Au2CuPbTe4 (I-42m)

Au2CuPbTe4 was derived from Au2CuSnTe4 (I-42m) by replacing Sn by Pb.

We optimised the atoms and lattice with plane-wave r2SCAN in our DFT code, keeping the symmetry. For comparison we relaxed it with the hybrid HSE06 (our DFT code), PBEsol (our DFT code) and the machine-learned potential PET-MAD-S 1.6.

Computing times, on virtual CPUs of a shared AMD EPYC server
Method | k-points | One run
r2SCAN (our DFT code) | 8×8×8 | 3.2 min on 1 CPU
PBEsol (our DFT code) | 8×8×8 | 97 s on 1 CPU
OFR2 (VASP) | 8×8×8 | not given
r2SCAN+SOC (our DFT code) | 8×8×8 | 2.3 min on 4 CPUs
HSE12 (our DFT code) | 7×7×7 | 63 s on 16 CPUs
HSE06 (our DFT code) | 7×7×7 | 58 s on 16 CPUs
PET-MAD-S 1.6 | n/a | under 1 s on 1 CPU
One run is the wall time to compute the 8-atom cell from scratch, at fixed geometry with those k-points, plus any analysis of its bands, orbitals and charges, which differs between methods.

HSE06 tends to make a metal's bands too wide and its moments too large, so a GGA is often nearer to measurement. The density of states is a broadened average over interpolated bands, and can be 20% or more from the value at the Fermi level itself.

The crystal is tetragonal (I-42m). Its primitive cell in extended XYZ format, in Å:
8
Lattice="-3.1537 3.1537 6.2599 3.1537 -3.1537 6.2599 3.1537 3.1537 -6.2599" pbc="T T T"
Cu 0 0 0
Pb 0 0 6.26
Te -1.754 1.754 7.873
Te 1.754 1.754 4.647
Te 1.754 -1.754 7.873
Te 1.4 1.4 -1.613
Au 3.154 0 3.13
Au 0 3.154 3.13

Formation energy (eV/atom): r2SCAN gives −0.094, HSE06 gives −0.104, PBEsol gives −0.017, PET-MAD-S 1.6 gives −0.085
Volume per atom (Å³): r2SCAN gives 31.13, HSE06 gives 31.04, PBEsol gives 30.35, PET-MAD-S 1.6 gives 31.30
Bulk modulus (GPa): r2SCAN gives 52, HSE06 gives 51, PBEsol gives 55, PET-MAD-S 1.6 gives 50
Density of states at E_F (states/eV per atom): r2SCAN gives 0.51, HSE06 gives 0.39, PBEsol gives 0.52
Shear modulus (GPa): r2SCAN gives 12, HSE06 gives 15, PBEsol gives 12, PET-MAD-S 1.6 gives 10
Debye temperature from elasticity (K): r2SCAN gives 133, HSE06 gives 148, PBEsol gives 129, PET-MAD-S 1.6 gives 120
Highest phonon at Γ (cm⁻¹): HSE06 gives 166, PBEsol gives 188, PET-MAD-S 1.6 gives 178

It has no band gap in r2SCAN. It has none in HSE12 or HSE06 either.

At 0 K, PBEsol finds no imaginary vibration at the zone centre.